Relaxed structures: Ag3CuNi2Sn2

A uniaxial stress strained Ag3CuNi2Sn2 along [100]. Positive strain is tensile. The atoms and the rest of the lattice relaxed, so that the only stress is the imposed one.

Ag3CuNi2Sn2 (P-4m2), relaxed in PBE:
{"group": "P-4m2", "cell": {"a": 4.34, "c": 6.915}, "sites": [["Ag", "1b", 0.5, 0.5, 0], ["Ag", "2g", 0, 0.5, 0.7382], ["Cu", "1c", 0.5, 0.5, 0.5], ["Ni", "1a", 0, 0, 0], ["Ni", "1d", 0, 0, 0.5], ["Sn", "2g", 0, 0.5, 0.2634]]}

Ag3CuNi2Sn2 (P-4m2), -0.8% uniaxial strain along [100], relaxed in PBE:
{"group": "Pmm2", "cell": {"a": 4.305, "b": 4.32, "c": 6.996}, "sites": [["Ag", "1b", 0, 0.5, 0.9882], ["Ag", "1c", 0.5, 0, 0.5115], ["Ag", "1d", 0.5, 0.5, 0.2501], ["Cu", "1d", 0.5, 0.5, 0.75], ["Ni", "1a", 0, 0, 0.2495], ["Ni", "1a", 0, 0, 0.7503], ["Sn", "1b", 0, 0.5, 0.5137], ["Sn", "1c", 0.5, 0, 0.9867]]}

Ag3CuNi2Sn2 (P-4m2), +0.8% uniaxial strain along [100], relaxed in PBE:
{"group": "Pmm2", "cell": {"a": 4.356, "b": 4.374, "c": 6.843}, "sites": [["Ag", "1b", 0, 0.5, 0.488], ["Ag", "1c", 0.5, 0, 0.0117], ["Ag", "1d", 0.5, 0.5, 0.7501], ["Cu", "1d", 0.5, 0.5, 0.25], ["Ni", "1a", 0, 0, 0.2504], ["Ni", "1a", 0, 0, 0.7494], ["Sn", "1b", 0, 0.5, 0.0135], ["Sn", "1c", 0.5, 0, 0.4869]]}

Ag3CuNi2Sn2 (P-4m2), +1.6% uniaxial strain along [100], relaxed in PBE:
{"group": "Pmm2", "cell": {"a": 4.375, "b": 4.409, "c": 6.768}, "sites": [["Ag", "1b", 0, 0.5, 0.4878], ["Ag", "1c", 0.5, 0, 0.0116], ["Ag", "1d", 0.5, 0.5, 0.7502], ["Cu", "1d", 0.5, 0.5, 0.25], ["Ni", "1a", 0, 0, 0.2507], ["Ni", "1a", 0, 0, 0.7489], ["Sn", "1b", 0, 0.5, 0.0136], ["Sn", "1c", 0.5, 0, 0.4873]]}

Ag3CuNi2Sn2 (P-4m2), +1.6% uniaxial strain along [100], other dimensions held, relaxed in PBE:
{"group": "Pmm2", "cell": {"a": 4.34, "b": 4.409, "c": 6.916}, "sites": [["Ag", "1b", 0, 0.5, 0.4875], ["Ag", "1c", 0.5, 0, 0.0113], ["Ag", "1d", 0.5, 0.5, 0.7504], ["Cu", "1d", 0.5, 0.5, 0.25], ["Ni", "1a", 0, 0, 0.2516], ["Ni", "1a", 0, 0, 0.7474], ["Sn", "1b", 0, 0.5, 0.0145], ["Sn", "1c", 0.5, 0, 0.4873]]}
